Relaxed structures: CaMgO2

Biaxial strain was applied to CaMgO2 in the (001) plane. Positive strain is tensile. Indices refer to the conventional cell of the ordered crystal (Pmmn). On the cubic axes of the simpler crystal in which Mg and Ca aren't told apart, (001) is of the type {110}. The atoms and the rest of the lattice relaxed, so that the only stress is the imposed one.

CaMgO2 (Pmmn), relaxed in BLYP (VASP):
{"group": "Pmmn", "origin": 2, "cell": {"a": 3.196, "b": 4.678, "c": 6.48}, "sites": [["Ca", "2a", 0.25, 0.25, 0.8649], ["Mg", "2a", 0.25, 0.25, 0.3839], ["O", "2b", 0.25, 0.75, 0.3979], ["O", "2b", 0.25, 0.75, 0.8536]]}

CaMgO2 (Pmmn), relaxed in r2SCAN+D3(BJ)-ATM (our DFT code):
{"group": "Pmmn", "origin": 2, "cell": {"a": 3.138, "b": 4.582, "c": 6.379}, "sites": [["Ca", "2a", 0.25, 0.25, 0.8655], ["Mg", "2a", 0.25, 0.25, 0.3838], ["O", "2b", 0.25, 0.75, 0.3978], ["O", "2b", 0.25, 0.75, 0.8528]]}

CaMgO2 (Pmmn), relaxed in AM05 (SIESTA):
{"group": "Pmmn", "origin": 2, "cell": {"a": 3.173, "b": 4.604, "c": 6.419}, "sites": [["Ca", "2a", 0.25, 0.25, 0.8659], ["Mg", "2a", 0.25, 0.25, 0.3829], ["O", "2b", 0.25, 0.75, 0.3956], ["O", "2b", 0.25, 0.75, 0.8557]]}

CaMgO2 (Pmmn), +0.8% biaxial strain in the (001) plane, relaxed in r2SCAN (our DFT code):
{"group": "Pmmn", "origin": 2, "cell": {"a": 3.173, "b": 4.635, "c": 6.373}, "sites": [["Ca", "2a", 0.25, 0.25, 0.8655], ["Mg", "2a", 0.25, 0.25, 0.3835], ["O", "2b", 0.25, 0.75, 0.3977], ["O", "2b", 0.25, 0.75, 0.8535]]}

CaMgO2 (Pmmn), +0.8% biaxial strain in the (001) plane, relaxed in PBEsol (our DFT code):
{"group": "Pmmn", "origin": 2, "cell": {"a": 3.173, "b": 4.621, "c": 6.351}, "sites": [["Ca", "2a", 0.25, 0.25, 0.8656], ["Mg", "2a", 0.25, 0.25, 0.3827], ["O", "2b", 0.25, 0.75, 0.3965], ["O", "2b", 0.25, 0.75, 0.8551]]}

CaMgO2 (Pmmn), +0.8% biaxial strain in the (001) plane, relaxed in BLYP (VASP):
{"group": "Pmmn", "origin": 2, "cell": {"a": 3.222, "b": 4.716, "c": 6.456}, "sites": [["Ca", "2a", 0.25, 0.25, 0.8651], ["Mg", "2a", 0.25, 0.25, 0.3836], ["O", "2b", 0.25, 0.75, 0.3977], ["O", "2b", 0.25, 0.75, 0.8541]]}

CaMgO2 (Pmmn), +0.8% biaxial strain in the (001) plane, relaxed in r2SCAN+D3(BJ)-ATM (our DFT code):
{"group": "Pmmn", "origin": 2, "cell": {"a": 3.163, "b": 4.619, "c": 6.354}, "sites": [["Ca", "2a", 0.25, 0.25, 0.8657], ["Mg", "2a", 0.25, 0.25, 0.3835], ["O", "2b", 0.25, 0.75, 0.3977], ["O", "2b", 0.25, 0.75, 0.8533]]}

CaMgO2 (Pmmn), +0.8% biaxial strain in the (001) plane, relaxed in AM05 (SIESTA):
{"group": "Pmmn", "origin": 2, "cell": {"a": 3.198, "b": 4.642, "c": 6.396}, "sites": [["Ca", "2a", 0.25, 0.25, 0.8661], ["Mg", "2a", 0.25, 0.25, 0.3826], ["O", "2b", 0.25, 0.75, 0.3954], ["O", "2b", 0.25, 0.75, 0.8561]]}

CaMgO2 (Pmmn), +1.6% biaxial strain in the (001) plane, relaxed in r2SCAN (our DFT code):
{"group": "Pmmn", "origin": 2, "cell": {"a": 3.198, "b": 4.672, "c": 6.35}, "sites": [["Ca", "2a", 0.25, 0.25, 0.8657], ["Mg", "2a", 0.25, 0.25, 0.3832], ["O", "2b", 0.25, 0.75, 0.3975], ["O", "2b", 0.25, 0.75, 0.854]]}

CaMgO2 (Pmmn), +1.6% biaxial strain in the (001) plane, relaxed in PBEsol (our DFT code):
{"group": "Pmmn", "origin": 2, "cell": {"a": 3.198, "b": 4.658, "c": 6.327}, "sites": [["Ca", "2a", 0.25, 0.25, 0.8658], ["Mg", "2a", 0.25, 0.25, 0.3824], ["O", "2b", 0.25, 0.75, 0.3964], ["O", "2b", 0.25, 0.75, 0.8556]]}

CaMgO2 (Pmmn), +1.6% biaxial strain in the (001) plane, relaxed in BLYP (VASP):
{"group": "Pmmn", "origin": 2, "cell": {"a": 3.247, "b": 4.753, "c": 6.434}, "sites": [["Ca", "2a", 0.25, 0.25, 0.8653], ["Mg", "2a", 0.25, 0.25, 0.3833], ["O", "2b", 0.25, 0.75, 0.3976], ["O", "2b", 0.25, 0.75, 0.8546]]}

CaMgO2 (Pmmn), +1.6% biaxial strain in the (001) plane, relaxed in r2SCAN+D3(BJ)-ATM (our DFT code):
{"group": "Pmmn", "origin": 2, "cell": {"a": 3.188, "b": 4.655, "c": 6.33}, "sites": [["Ca", "2a", 0.25, 0.25, 0.8659], ["Mg", "2a", 0.25, 0.25, 0.3832], ["O", "2b", 0.25, 0.75, 0.3975], ["O", "2b", 0.25, 0.75, 0.8538]]}

CaMgO2 (Pmmn), +1.6% biaxial strain in the (001) plane, relaxed in AM05 (SIESTA):
{"group": "Pmmn", "origin": 2, "cell": {"a": 3.224, "b": 4.678, "c": 6.374}, "sites": [["Ca", "2a", 0.25, 0.25, 0.8663], ["Mg", "2a", 0.25, 0.25, 0.3823], ["O", "2b", 0.25, 0.75, 0.3952], ["O", "2b", 0.25, 0.75, 0.8566]]}

CaMgO2 (Pmmn), +2.4% biaxial strain in the (001) plane, relaxed in r2SCAN (our DFT code):
{"group": "Pmmn", "origin": 2, "cell": {"a": 3.224, "b": 4.709, "c": 6.328}, "sites": [["Ca", "2a", 0.25, 0.25, 0.8659], ["Mg", "2a", 0.25, 0.25, 0.3829], ["O", "2b", 0.25, 0.75, 0.3974], ["O", "2b", 0.25, 0.75, 0.8545]]}

CaMgO2 (Pmmn), +2.4% biaxial strain in the (001) plane, relaxed in PBEsol (our DFT code):
{"group": "Pmmn", "origin": 2, "cell": {"a": 3.223, "b": 4.695, "c": 6.305}, "sites": [["Ca", "2a", 0.25, 0.25, 0.866], ["Mg", "2a", 0.25, 0.25, 0.3821], ["O", "2b", 0.25, 0.75, 0.3962], ["O", "2b", 0.25, 0.75, 0.8561]]}

CaMgO2 (Pmmn), +2.4% biaxial strain in the (001) plane, relaxed in BLYP (VASP):
{"group": "Pmmn", "origin": 2, "cell": {"a": 3.273, "b": 4.791, "c": 6.413}, "sites": [["Ca", "2a", 0.25, 0.25, 0.8656], ["Mg", "2a", 0.25, 0.25, 0.383], ["O", "2b", 0.25, 0.75, 0.3974], ["O", "2b", 0.25, 0.75, 0.8551]]}

CaMgO2 (Pmmn), +2.4% biaxial strain in the (001) plane, relaxed in r2SCAN+D3(BJ)-ATM (our DFT code):
{"group": "Pmmn", "origin": 2, "cell": {"a": 3.213, "b": 4.692, "c": 6.308}, "sites": [["Ca", "2a", 0.25, 0.25, 0.866], ["Mg", "2a", 0.25, 0.25, 0.3829], ["O", "2b", 0.25, 0.75, 0.3974], ["O", "2b", 0.25, 0.75, 0.8543]]}

CaMgO2 (Pmmn), +2.4% biaxial strain in the (001) plane, relaxed in AM05 (SIESTA):
{"group": "Pmmn", "origin": 2, "cell": {"a": 3.249, "b": 4.715, "c": 6.354}, "sites": [["Ca", "2a", 0.25, 0.25, 0.8665], ["Mg", "2a", 0.25, 0.25, 0.3819], ["O", "2b", 0.25, 0.75, 0.395], ["O", "2b", 0.25, 0.75, 0.8571]]}

CaMgO2 (Pmmn), +2.4% biaxial strain in the (001) plane, other dimensions held, relaxed in r2SCAN (our DFT code):
{"group": "Pmmn", "origin": 2, "cell": {"a": 3.224, "b": 4.709, "c": 6.398}, "sites": [["Ca", "2a", 0.25, 0.25, 0.8655], ["Mg", "2a", 0.25, 0.25, 0.3834], ["O", "2b", 0.25, 0.75, 0.3975], ["O", "2b", 0.25, 0.75, 0.8543]]}

CaMgO2 (Pmmn), +2.4% biaxial strain in the (001) plane, other dimensions held, relaxed in PBEsol (our DFT code):
{"group": "Pmmn", "origin": 2, "cell": {"a": 3.223, "b": 4.695, "c": 6.376}, "sites": [["Ca", "2a", 0.25, 0.25, 0.8656], ["Mg", "2a", 0.25, 0.25, 0.3825], ["O", "2b", 0.25, 0.75, 0.3963], ["O", "2b", 0.25, 0.75, 0.856]]}

CaMgO2 (Pmmn), +2.4% biaxial strain in the (001) plane, other dimensions held, relaxed in BLYP (VASP):
{"group": "Pmmn", "origin": 2, "cell": {"a": 3.273, "b": 4.791, "c": 6.481}, "sites": [["Ca", "2a", 0.25, 0.25, 0.8651], ["Mg", "2a", 0.25, 0.25, 0.3835], ["O", "2b", 0.25, 0.75, 0.3975], ["O", "2b", 0.25, 0.75, 0.8549]]}

CaMgO2 (Pmmn), +2.4% biaxial strain in the (001) plane, other dimensions held, relaxed in r2SCAN+D3(BJ)-ATM (our DFT code):
{"group": "Pmmn", "origin": 2, "cell": {"a": 3.213, "b": 4.692, "c": 6.379}, "sites": [["Ca", "2a", 0.25, 0.25, 0.8656], ["Mg", "2a", 0.25, 0.25, 0.3834], ["O", "2b", 0.25, 0.75, 0.3975], ["O", "2b", 0.25, 0.75, 0.8542]]}

CaMgO2 (Pmmn), +2.4% biaxial strain in the (001) plane, other dimensions held, relaxed in AM05 (SIESTA):
{"group": "Pmmn", "origin": 2, "cell": {"a": 3.249, "b": 4.715, "c": 6.419}, "sites": [["Ca", "2a", 0.25, 0.25, 0.8661], ["Mg", "2a", 0.25, 0.25, 0.3823], ["O", "2b", 0.25, 0.75, 0.395], ["O", "2b", 0.25, 0.75, 0.857]]}
